Tetragonal CaCrS4 from first principles

This crystal was built from CaCrO4 (I41/amd) by replacing O by S.

How was it computed?
The geometry is from PBEsol (Quantum ESPRESSO, 40 Ry cutoff) under symmetry constraints. Single-point runs followed with RPBE (VASP). Values from the machine-learned potential PET-OMAD-S follow a separate relaxation.

Computing times, on virtual CPUs of a shared server
Method | k-points | One run
PBEsol (Quantum ESPRESSO) | 5×5×5 | 2.4 min on 6 CPUs
RPBE (VASP) | 5×5×5 | not given
PET-OMAD-S | n/a | under 1 s on 1 CPU
One run is the wall time to compute the 12-atom cell from scratch, at fixed geometry with those k-points, plus any analysis of its bands, orbitals and charges, which differs between methods.

A machine-learned potential finds that this structure, once disturbed, distorts and gains at least 10 meV per atom. The properties listed below are for a state with no moment on Cr. The formation energy's elemental references include the S8 molecule.

Where are the atoms?
The crystal is tetragonal (I41/amd). Its primitive cell in POSCAR format:
CaCrS4
1.0
-4.4882 4.4882 3.5248
4.4882 -4.4882 3.5248
4.4882 4.4882 -3.5248
S Ca Cr
8 2 2
Direct
0.2342 0.9205 0.3137
0.6705 0.8568 0.1863
0.6705 0.4842 0.8137
0.6068 0.9205 0.6863
0.0795 0.3932 0.3137
0.5158 0.3295 0.1863
0.1432 0.3295 0.8137
0.0795 0.7658 0.6863
0.75 0.25 0.5
0 0 0
0.5 0.5 0
0.25 0.75 0.5

What does the calculation predict?
Band gap (eV): PBEsol gives 0.05, RPBE gives 0.15
Formation energy (eV/atom): PBEsol gives −0.831
Volume per atom (Å³): PBEsol gives 23.67, PET-OMAD-S gives 23.57
Highest TO phonon at Γ (cm⁻¹): PBEsol gives 539, PET-OMAD-S gives 538

What is known of its stability?
At 0 K, PBEsol finds it unstable, with imaginary vibration at the zone centre (down to 54i cm⁻¹).